Relaxed structures: YPb2SbO6

Shear strain was applied to YPb2SbO6 between [001] and [010]. The strain is the decrease of the right angle between them, in hundredths of a radian. Only the atoms relaxed in the strained cells.

YPb2SbO6 (C2/m), relaxed in HSE06 (our DFT code):
{"group": "C2/m", "cell": {"a": 10.007, "b": 5.843, "c": 5.948, "beta": 124.77}, "sites": [["O", "4i", 0.2326, 0.5, 0.803], ["O", "8j", 0.0479, 0.2605, 0.3162], ["Pb", "4i", 0.2445, 0, 0.7187], ["Sb", "2d", 0, 0.5, 0.5], ["Y", "2a", 0, 0, 0]]}

YPb2SbO6 (C2/m), relaxed in vdW-DF2 (VASP):
{"group": "C2/m", "cell": {"a": 10.338, "b": 6.027, "c": 6.074, "beta": 125.06}, "sites": [["O", "4i", 0.2345, 0.5, 0.8111], ["O", "8j", 0.0463, 0.2607, 0.3123], ["Pb", "4i", 0.2475, 0, 0.73], ["Sb", "2d", 0, 0.5, 0.5], ["Y", "2a", 0, 0, 0]]}

YPb2SbO6 (C2/m), relaxed in r2SCAN+SOC (our DFT code):
{"group": "C2/m", "cell": {"a": 10.02, "b": 5.85, "c": 5.966, "beta": 124.85}, "sites": [["O", "4i", 0.2328, 0.5, 0.8047], ["O", "8j", 0.0488, 0.2602, 0.3172], ["Pb", "4i", 0.2448, 0, 0.7191], ["Sb", "2d", 0, 0.5, 0.5], ["Y", "2a", 0, 0, 0]]}

YPb2SbO6 (C2/m), relaxed in r2SCANh+SOC (our DFT code):
{"group": "C2/m", "cell": {"a": 9.983, "b": 5.83, "c": 5.961, "beta": 124.79}, "sites": [["O", "4i", 0.2323, 0.5, 0.8023], ["O", "8j", 0.0491, 0.2602, 0.3181], ["Pb", "4i", 0.2442, 0, 0.7165], ["Sb", "2d", 0, 0.5, 0.5], ["Y", "2a", 0, 0, 0]]}

YPb2SbO6 (C2/m), relaxed in LDA (SIESTA):
{"group": "C2/m", "cell": {"a": 9.997, "b": 5.812, "c": 5.912, "beta": 125.0}, "sites": [["O", "4i", 0.2365, 0.5, 0.8144], ["O", "8j", 0.0485, 0.2576, 0.3133], ["Pb", "4i", 0.2463, 0, 0.7293], ["Sb", "2d", 0, 0.5, 0.5], ["Y", "2a", 0, 0, 0]]}

YPb2SbO6 (C2/m), +1.5% shear strain between [001] and [010], relaxed in HSE06 (our DFT code):
{"group": "P-1", "cell": {"a": 5.771, "b": 5.815, "c": 5.894, "alpha": 118.92, "beta": 90.37, "gamma": 119.44}, "sites": [["O", "2i", 0.2096, 0.9904, 0.6813], ["O", "2i", 0.2744, 0.9368, 0.1972], ["O", "2i", 0.3077, 0.5293, 0.3138], ["Pb", "2i", 0.2473, 0.477, 0.7186], ["Sb", "1f", 0.5, 0, 0.5], ["Y", "1a", 0, 0, 0]]}

YPb2SbO6 (C2/m), +1.5% shear strain between [001] and [010], relaxed in PBEsol (our DFT code):
{"group": "P-1", "cell": {"a": 5.773, "b": 5.817, "c": 5.873, "alpha": 119.04, "beta": 90.32, "gamma": 119.51}, "sites": [["O", "2i", 0.2079, 0.9916, 0.682], ["O", "2i", 0.2732, 0.9316, 0.1899], ["O", "2i", 0.3064, 0.5265, 0.3123], ["Pb", "2i", 0.2482, 0.4812, 0.7244], ["Sb", "1f", 0.5, 0, 0.5], ["Y", "1a", 0, 0, 0]]}

YPb2SbO6 (C2/m), +1.5% shear strain between [001] and [010], relaxed in r2SCAN (our DFT code):
{"group": "P-1", "cell": {"a": 5.787, "b": 5.83, "c": 5.895, "alpha": 118.97, "beta": 90.36, "gamma": 119.49}, "sites": [["O", "2i", 0.2096, 0.9908, 0.6813], ["O", "2i", 0.2741, 0.9344, 0.1943], ["O", "2i", 0.3071, 0.5291, 0.3134], ["Pb", "2i", 0.2477, 0.4797, 0.7225], ["Sb", "1f", 0.5, 0, 0.5], ["Y", "1a", 0, 0, 0]]}

YPb2SbO6 (C2/m), +1.5% shear strain between [001] and [010], relaxed in r2SCAN+SOC (our DFT code):
{"group": "P-1", "cell": {"a": 5.779, "b": 5.823, "c": 5.901, "alpha": 118.82, "beta": 90.46, "gamma": 119.44}, "sites": [["O", "2i", 0.2085, 0.99, 0.6803], ["O", "2i", 0.2743, 0.9352, 0.1954], ["O", "2i", 0.3083, 0.529, 0.3148], ["Pb", "2i", 0.2475, 0.4772, 0.7192], ["Sb", "1f", 0.5, 0, 0.5], ["Y", "1a", 0, 0, 0]]}

YPb2SbO6 (C2/m), +1.5% shear strain between [001] and [010], relaxed in r2SCANh+SOC (our DFT code):
{"group": "P-1", "cell": {"a": 5.758, "b": 5.802, "c": 5.892, "alpha": 118.71, "beta": 90.5, "gamma": 119.44}, "sites": [["O", "2i", 0.2082, 0.9893, 0.6795], ["O", "2i", 0.2747, 0.937, 0.1977], ["O", "2i", 0.3087, 0.5296, 0.3157], ["Pb", "2i", 0.247, 0.4753, 0.7166], ["Sb", "1f", 0.5, 0, 0.5], ["Y", "1a", 0, 0, 0]]}

YPb2SbO6 (C2/m), +1.5% shear strain between [001] and [010], relaxed in LDA (SIESTA):
{"group": "P-1", "cell": {"a": 5.761, "b": 5.804, "c": 5.849, "alpha": 119.04, "beta": 90.25, "gamma": 119.66}, "sites": [["O", "2i", 0.2054, 0.992, 0.6831], ["O", "2i", 0.2732, 0.9322, 0.1859], ["O", "2i", 0.3031, 0.5225, 0.3095], ["Pb", "2i", 0.2492, 0.4858, 0.7294], ["Sb", "1f", 0.5, 0, 0.5], ["Y", "1a", 0, 0, 0]]}

YPb2SbO6 (C2/m), +3% shear strain between [001] and [010], relaxed in HSE06 (our DFT code):
{"group": "P-1", "cell": {"a": 5.75, "b": 5.836, "c": 5.872, "alpha": 61.1, "beta": 89.94, "gamma": 60.56}, "sites": [["O", "2i", 0.2068, 0.0115, 0.6788], ["O", "2i", 0.2813, 0.0562, 0.1973], ["O", "2i", 0.3071, 0.4702, 0.3113], ["Pb", "2i", 0.25, 0.5197, 0.7191], ["Sb", "1f", 0.5, 0, 0.5], ["Y", "1a", 0, 0, 0]]}

YPb2SbO6 (C2/m), +3% shear strain between [001] and [010], relaxed in PBEsol (our DFT code):
{"group": "P-1", "cell": {"a": 5.752, "b": 5.838, "c": 5.851, "alpha": 60.97, "beta": 89.89, "gamma": 60.49}, "sites": [["O", "2i", 0.205, 0.0094, 0.6794], ["O", "2i", 0.2801, 0.0614, 0.19], ["O", "2i", 0.3047, 0.4731, 0.3097], ["Pb", "2i", 0.2502, 0.5164, 0.7247], ["Sb", "1f", 0.5, 0, 0.5], ["Y", "1a", 0, 0, 0]]}

YPb2SbO6 (C2/m), +3% shear strain between [001] and [010], relaxed in r2SCAN (our DFT code):
{"group": "P-1", "cell": {"a": 5.765, "b": 5.852, "c": 5.872, "alpha": 61.04, "beta": 89.92, "gamma": 60.51}, "sites": [["O", "2i", 0.2067, 0.0107, 0.6788], ["O", "2i", 0.281, 0.0587, 0.1944], ["O", "2i", 0.3061, 0.4705, 0.3109], ["Pb", "2i", 0.25, 0.5175, 0.7229], ["Sb", "1f", 0.5, 0, 0.5], ["Y", "1a", 0, 0, 0]]}

YPb2SbO6 (C2/m), +3% shear strain between [001] and [010], relaxed in r2SCAN+SOC (our DFT code):
{"group": "P-1", "cell": {"a": 5.758, "b": 5.845, "c": 5.879, "alpha": 118.81, "beta": 90.03, "gamma": 119.44}, "sites": [["O", "2i", 0.2056, 0.9882, 0.6778], ["O", "2i", 0.2811, 0.9422, 0.1955], ["O", "2i", 0.3076, 0.5295, 0.3123], ["Pb", "2i", 0.2502, 0.4804, 0.7197], ["Sb", "1f", 0.5, 0, 0.5], ["Y", "1a", 0, 0, 0]]}

YPb2SbO6 (C2/m), +3% shear strain between [001] and [010], relaxed in r2SCANh+SOC (our DFT code):
{"group": "P-1", "cell": {"a": 5.737, "b": 5.824, "c": 5.869, "alpha": 118.69, "beta": 90.07, "gamma": 119.44}, "sites": [["O", "2i", 0.2054, 0.9874, 0.6771], ["O", "2i", 0.2816, 0.944, 0.1978], ["O", "2i", 0.3083, 0.5301, 0.3134], ["Pb", "2i", 0.2497, 0.4787, 0.7172], ["Sb", "1f", 0.5, 0, 0.5], ["Y", "1a", 0, 0, 0]]}

YPb2SbO6 (C2/m), +3% shear strain between [001] and [010], relaxed in LDA (SIESTA):
{"group": "P-1", "cell": {"a": 5.739, "b": 5.813, "c": 5.827, "alpha": 118.89, "beta": 90.18, "gamma": 119.44}, "sites": [["O", "2i", 0.2104, 0.0081, 0.3199], ["O", "2i", 0.2226, 0.5226, 0.306], ["O", "2i", 0.3406, 0.0588, 0.8137], ["Pb", "2i", 0.2371, 0.4883, 0.7298], ["Sb", "1f", 0.5, 0, 0.5], ["Y", "1a", 0, 0, 0]]}

YPb2SbO6 (C2/m), +4.5% shear strain between [001] and [010], relaxed in HSE06 (our DFT code):
{"group": "P-1", "cell": {"a": 5.728, "b": 5.843, "c": 5.849, "alpha": 118.41, "beta": 90.5, "gamma": 119.18}, "sites": [["O", "2i", 0.2173, 0.0133, 0.3236], ["O", "2i", 0.2239, 0.5303, 0.3089], ["O", "2i", 0.3373, 0.0494, 0.8025], ["Pb", "2i", 0.2314, 0.484, 0.7199], ["Sb", "1f", 0.5, 0, 0.5], ["Y", "1a", 0, 0, 0]]}

YPb2SbO6 (C2/m), +4.5% shear strain between [001] and [010], relaxed in PBEsol (our DFT code):
{"group": "P-1", "cell": {"a": 5.73, "b": 5.828, "c": 5.84, "alpha": 118.51, "beta": 119.15, "gamma": 90.55}, "sites": [["O", "2i", 0.2127, 0.3233, 0.0108], ["O", "2i", 0.2238, 0.3068, 0.5272], ["O", "2i", 0.3411, 0.8096, 0.0541], ["Pb", "2i", 0.2341, 0.7255, 0.4866], ["Sb", "1e", 0.5, 0.5, 0], ["Y", "1a", 0, 0, 0]]}

YPb2SbO6 (C2/m), +4.5% shear strain between [001] and [010], relaxed in r2SCAN (our DFT code):
{"group": "P-1", "cell": {"a": 5.744, "b": 5.85, "c": 5.855, "alpha": 118.47, "beta": 119.15, "gamma": 90.51}, "sites": [["O", "2i", 0.2162, 0.3238, 0.0125], ["O", "2i", 0.2247, 0.3082, 0.53], ["O", "2i", 0.3394, 0.8053, 0.0517], ["Pb", "2i", 0.2332, 0.7236, 0.4856], ["Sb", "1e", 0.5, 0.5, 0], ["Y", "1a", 0, 0, 0]]}

YPb2SbO6 (C2/m), +4.5% shear strain between [001] and [010], relaxed in vdW-DF2 (VASP):
{"group": "P-1", "cell": {"a": 5.917, "b": 5.982, "c": 6.029, "alpha": 118.72, "beta": 119.15, "gamma": 90.67}, "sites": [["O", "2i", 0.2148, 0.319, 0.0078], ["O", "2i", 0.2243, 0.3058, 0.5276], ["O", "2i", 0.342, 0.811, 0.0603], ["Pb", "2i", 0.2357, 0.7309, 0.4875], ["Sb", "1e", 0.5, 0.5, 0], ["Y", "1a", 0, 0, 0]]}

YPb2SbO6 (C2/m), +4.5% shear strain between [001] and [010], relaxed in r2SCAN+SOC (our DFT code):
{"group": "P-1", "cell": {"a": 5.736, "b": 5.852, "c": 5.856, "alpha": 118.42, "beta": 90.41, "gamma": 119.18}, "sites": [["O", "2i", 0.2165, 0.0138, 0.3247], ["O", "2i", 0.223, 0.53, 0.3099], ["O", "2i", 0.3388, 0.051, 0.8043], ["Pb", "2i", 0.2313, 0.4841, 0.7206], ["Sb", "1f", 0.5, 0, 0.5], ["Y", "1a", 0, 0, 0]]}

YPb2SbO6 (C2/m), +4.5% shear strain between [001] and [010], relaxed in r2SCANh+SOC (our DFT code):
{"group": "P-1", "cell": {"a": 5.715, "b": 5.831, "c": 5.847, "alpha": 118.35, "beta": 90.37, "gamma": 119.18}, "sites": [["O", "2i", 0.2173, 0.0147, 0.3253], ["O", "2i", 0.2228, 0.5306, 0.3111], ["O", "2i", 0.3374, 0.0491, 0.8021], ["Pb", "2i", 0.2302, 0.4826, 0.718], ["Sb", "1f", 0.5, 0, 0.5], ["Y", "1a", 0, 0, 0]]}

YPb2SbO6 (C2/m), +4.5% shear strain between [001] and [010], relaxed in LDA (SIESTA):
{"group": "P-1", "cell": {"a": 5.718, "b": 5.804, "c": 5.814, "alpha": 118.5, "beta": 119.07, "gamma": 90.62}, "sites": [["O", "2i", 0.2075, 0.3225, 0.0079], ["O", "2i", 0.2258, 0.3032, 0.5229], ["O", "2i", 0.3402, 0.8133, 0.0513], ["Pb", "2i", 0.2378, 0.7304, 0.4902], ["Sb", "1e", 0.5, 0.5, 0], ["Y", "1a", 0, 0, 0]]}
